Magnetic moments of ErZr2V3B5 (P63/mmc)

The starting structure is that of Zr3Al3C5 (P63/mmc), with the Zr on one of its sites replaced by Er, Al replaced by V, and C replaced by B.

VASP relaxed the atoms and the lattice in PBE, with PBE PAW potentials (B, V_pv, Zr_sv, Er_3), a 520 eV cutoff, Gaussian smearing of 0.1 eV and 9×9×1 k-points along the computed cell's own vectors. The spins are collinear and spin–orbit coupling is left out, so no moment has an orbital part. An atom's moment is the part within a sphere round it, so the atoms' moments needn't add up to the cell's.

Computing times, on virtual CPUs of a shared Intel Xeon server
Method | k-points | Work | Runs | Total CPU time
PBE (VASP) | 9×9×1 | 1 cell of 22 atoms, relaxed | 6 | 5 h
A total includes any relaxation, mostly from another method's geometry, and further runs for band edges, spin states, other properties or references, whose cells and meshes can differ.

The 4f electrons of Er are frozen in the core, as in Er³⁺, so no computed moment includes theirs. By Hund's rules the free ion has 9 μB, from spin and orbit together, and a crystal's field can lower that. The PBE formation energy is against the pure elements, each relaxed by the same method, and has no fitted corrections. In a test on known compounds, such values lay typically 0.05 eV per atom from measured enthalpies, and over 0.18 in one case of ten. It doesn't show whether the crystal is stable against other compounds.

The crystal is hexagonal (P63/mmc). Its 22-atom cell in extended XYZ format, in Å:
22
Lattice="3.6218 0 0 -1.8109 3.1365 0 0 0 27.4122" pbc="T T T"
B 0 2.091 12.082
B 0 2.091 1.624
B 0 0 22.997
B 0 0 4.415
B 0 2.091 6.853
B 1.811 1.046 15.33
B 1.811 1.046 25.789
B 0 0 18.121
B 1.811 1.046 20.559
B 0 0 9.291
V 0 0 20.559
V 0 2.091 8.859
V 1.811 1.046 18.554
V 1.811 1.046 22.565
V 0 2.091 4.848
V 0 0 6.853
Zr 1.811 1.046 10.882
Zr 0 2.091 16.53
Zr 1.811 1.046 2.824
Zr 0 2.091 24.588
Er 0 0 13.706
Er 0 0 0

Spin moments in μB, without the 4f electrons of Er, in the same order of atoms:
PBE: 0.00 0.00 0.00 0.00 0.00 0.00 0.00 0.00 0.00 0.00 0.00 0.00 0.00 0.00 0.00 0.00 0.00 0.00 0.00 0.00 0.00 0.00

Property | Method and value
Net spin moment of the 22-atom cell, without the 4f electrons of Er | PBE gives 0.00 μB
Formation energy | PBE gives −0.115 eV/atom
Volume | PBE gives 14.15 Å³ per atom

In PBE the state given has no atom with a moment of 0.1 μB or more, and no gap or one of under 0.1 eV. Its spins started with sizes of 2.5 μB on V. The crystal was first relaxed from a start with parallel spins, and two other patterns of signs were then tried at that geometry. Both ended with much the same moments as the first. An order that wasn't tried may lie lower. The relaxation kept the symmetry of the atoms and their starting spins. Any distortions of under 0.02 Å were then averaged out.